Relaxed structures: Ti7MoCN3

One point defect at a time was put into Ti7MoCN3: Ti vacancy (site 6 of 7); Mo interstitial. The perfect cell has 36 atoms. Its lattice was held, and the atoms relaxed.

Ti7MoCN3 (Cm), relaxed in r2SCAN:
{"group": "Cm", "cell": {"a": 9.718, "b": 4.194, "c": 8.258, "beta": 115.09}, "sites": [["C", "2a", 0.2505, 0, 0.3726], ["Mo", "2a", 0.2293, 0, 0.6154], ["N", "2a", 0.2523, 0, 0.8815], ["N", "2a", 0.4945, 0.5, 0.497], ["N", "2a", 0.5, 0.5, 0.9996], ["Ti", "2a", 0.0162, 0, 0.2588], ["Ti", "2a", 0.0199, 0, 0.7589], ["Ti", "2a", 0.2331, 0, 0.1167], ["Ti", "2a", 0.2661, 0.5, 0.393], ["Ti", "2a", 0.2681, 0.5, 0.8716], ["Ti", "2a", 0.4826, 0, 0.9858], ["Ti", "2a", 0.4876, 0, 0.4991]]}

Ti7MoCN3 (Cm), relaxed in PBEsol:
{"group": "Cm", "cell": {"a": 9.638, "b": 4.165, "c": 8.22, "beta": 115.21}, "sites": [["C", "2a", 0.2506, 0, 0.3732], ["Mo", "2a", 0.2295, 0, 0.6157], ["N", "2a", 0.0003, 0, 0.9998], ["N", "2a", 0.252, 0, 0.8804], ["N", "2a", 0.4951, 0.5, 0.4972], ["Ti", "2a", 0.0155, 0, 0.2581], ["Ti", "2a", 0.0189, 0, 0.7588], ["Ti", "2a", 0.2333, 0, 0.1165], ["Ti", "2a", 0.2659, 0.5, 0.3916], ["Ti", "2a", 0.268, 0.5, 0.8735], ["Ti", "2a", 0.4829, 0, 0.9865], ["Ti", "2a", 0.488, 0, 0.4987]]}

A neutral Ti vacancy (site 6 of 7) in Ti7MoCN3 (Cm), 36-atom cell, relaxed in r2SCAN:
35
Lattice="4.8589 -6.2904 -0.006 -4.8589 -6.2904 0.006 3.4921 0 -7.4833" pbc="T T T"
N 3.505 -8.406 -7.462
N 3.505 -4.174 -7.462
N -1.349 -6.29 -7.439
Ti 3.6 -6.29 -7.339
N 0.632 -8.383 -6.62
Ti 0.483 -6.29 -6.628
N 5.515 -6.29 -6.59
N 0.632 -4.198 -6.62
Ti 5.284 -8.379 -6.477
Ti 5.284 -4.202 -6.477
Ti 2.442 -8.48 -5.674
Ti 7.358 -6.29 -5.652
Ti 2.442 -4.101 -5.674
Mo -0.106 -8.334 -4.623
Mo 4.808 -6.29 -4.568
Mo -0.106 -4.247 -4.623
Ti 1.856 -6.29 -3.799
N 1.779 -8.374 -3.728
N -3.089 -6.29 -3.676
N 1.779 -4.207 -3.728
Ti 1.778 -10.516 -3.624
Ti 1.778 -2.065 -3.624
Ti 3.678 -8.371 -2.992
Ti 3.678 -4.209 -2.992
C -1.154 -8.366 -2.79
Ti -1.347 -6.29 -2.787
C 3.692 -6.29 -2.825
C -1.154 -4.214 -2.79
Ti 0.738 -8.356 -1.95
Ti 0.738 -4.225 -1.95
Ti -1.809 -8.554 -0.856
Ti 3.068 -6.29 -0.891
Ti -1.809 -4.027 -0.856
Ti 0.185 -10.529 -0.032
Ti 0.185 -2.051 -0.032

A neutral Ti vacancy (site 6 of 7) in Ti7MoCN3 (Cm), 36-atom cell, relaxed in PBEsol:
35
Lattice="4.8189 -6.2476 -0.0152 -4.8189 -6.2476 0.0152 3.4776 0 -7.4481" pbc="T T T"
N 3.489 -8.348 -7.433
N -1.32 -6.248 -7.403
N 3.489 -4.148 -7.433
Ti 3.589 -6.248 -7.318
N 0.638 -8.326 -6.571
Ti 0.491 -6.248 -6.592
N 5.482 -6.248 -6.56
N 0.638 -4.169 -6.571
Ti 5.268 -8.323 -6.477
Ti 5.268 -4.172 -6.477
Ti 2.445 -8.405 -5.647
Ti 7.307 -6.248 -5.633
Ti 2.445 -4.09 -5.647
Mo -0.094 -8.283 -4.596
Mo 4.765 -6.248 -4.566
Mo -0.094 -4.212 -4.596
Ti 1.84 -6.248 -3.767
N 1.767 -8.323 -3.71
N 1.767 -4.172 -3.71
Ti 1.771 -10.444 -3.614
N -3.069 -6.248 -3.644
Ti 1.771 -2.052 -3.614
Ti 3.641 -8.314 -2.962
Ti 3.641 -4.181 -2.962
C -1.137 -8.314 -2.778
Ti -1.322 -6.248 -2.781
C 3.691 -6.248 -2.806
C -1.137 -4.181 -2.778
Ti 0.741 -8.297 -1.934
Ti 0.741 -4.198 -1.934
Ti 3.039 -6.248 -0.887
Ti -1.803 -8.473 -0.849
Ti -1.803 -4.022 -0.849
Ti 0.176 -10.455 -0.025
Ti 0.176 -2.04 -0.025

A neutral Mo interstitial in Ti7MoCN3 (Cm), 36-atom cell, relaxed in r2SCAN:
37
Lattice="4.8589 -6.2904 -0.006 -4.8589 -6.2904 0.006 3.4921 0 -7.4833" pbc="T T T"
Ti 3.649 -10.477 -7.417
N 3.452 -8.387 -7.441
N -1.374 -6.274 -7.396
Ti 3.649 -6.298 -7.417
N 3.485 -4.21 -7.402
Ti 3.444 -2.097 -7.104
N 0.546 -8.387 -6.551
Ti 5.375 -8.387 -6.579
Ti 0.407 -6.329 -6.476
N 5.486 -6.242 -6.545
N 0.627 -4.242 -6.539
Ti 5.266 -4.155 -6.482
Ti 2.369 -8.387 -5.739
Ti 7.332 -6.128 -5.603
Ti 2.473 -4.356 -5.597
Mo 4.776 -6.152 -4.609
Mo -0.083 -4.332 -4.603
Mo -0.084 -8.387 -4.532
Ti 1.971 -2.097 -3.922
Ti 4.034 -8.387 -3.842
N 1.848 -8.387 -3.697
N -3.088 -6.269 -3.67
N 1.77 -4.215 -3.676
Ti 1.813 -10.443 -3.568
Ti 1.813 -6.332 -3.568
Ti -1.244 -6.253 -2.872
Ti 3.614 -4.231 -2.878
C -1.213 -8.387 -2.775
C 3.702 -6.426 -2.719
C -1.157 -4.058 -2.713
Ti 0.599 -8.387 -1.891
Ti 5.562 -6.525 -1.907
Ti 0.703 -3.959 -1.901
Mo 3.021 -8.387 -1.8
Ti -1.956 -8.387 -0.864
Ti 3.022 -6.067 -0.743
Ti -1.837 -4.417 -0.737

A neutral Mo interstitial in Ti7MoCN3 (Cm), 36-atom cell, relaxed in PBEsol:
37
Lattice="4.8189 -6.2476 -0.0152 -4.8189 -6.2476 0.0152 3.4776 0 -7.4481" pbc="T T T"
Ti 3.622 -10.408 -7.372
N 3.44 -8.33 -7.407
Ti 3.622 -6.252 -7.372
N -1.356 -6.232 -7.354
N 3.463 -4.181 -7.369
Ti 3.438 -2.083 -7.082
N 0.55 -8.33 -6.511
Ti 5.33 -8.33 -6.546
Ti 0.425 -6.285 -6.452
N 5.452 -6.208 -6.509
N 0.633 -4.205 -6.494
Ti 5.244 -4.128 -6.467
Ti 2.362 -8.33 -5.711
Ti 7.29 -6.101 -5.588
Ti 2.471 -4.311 -5.572
Mo 4.749 -6.106 -4.588
Mo -0.07 -4.307 -4.573
Mo -0.08 -8.33 -4.512
Ti 1.955 -2.083 -3.886
Ti 4.002 -8.33 -3.847
N 1.828 -8.33 -3.676
N 1.76 -4.183 -3.655
Ti 1.801 -10.379 -3.567
Ti 1.801 -6.282 -3.567
N -3.059 -6.23 -3.639
Ti 3.591 -4.202 -2.857
C -1.187 -8.33 -2.755
Ti -1.228 -6.211 -2.842
C 3.675 -6.382 -2.718
C -1.144 -4.03 -2.703
Ti 0.615 -8.33 -1.872
Ti 5.522 -6.471 -1.895
Ti 0.703 -3.941 -1.879
Mo 3.042 -8.33 -1.827
Ti -1.93 -8.33 -0.849
Ti 2.981 -6.024 -0.75
Ti -1.838 -4.388 -0.735
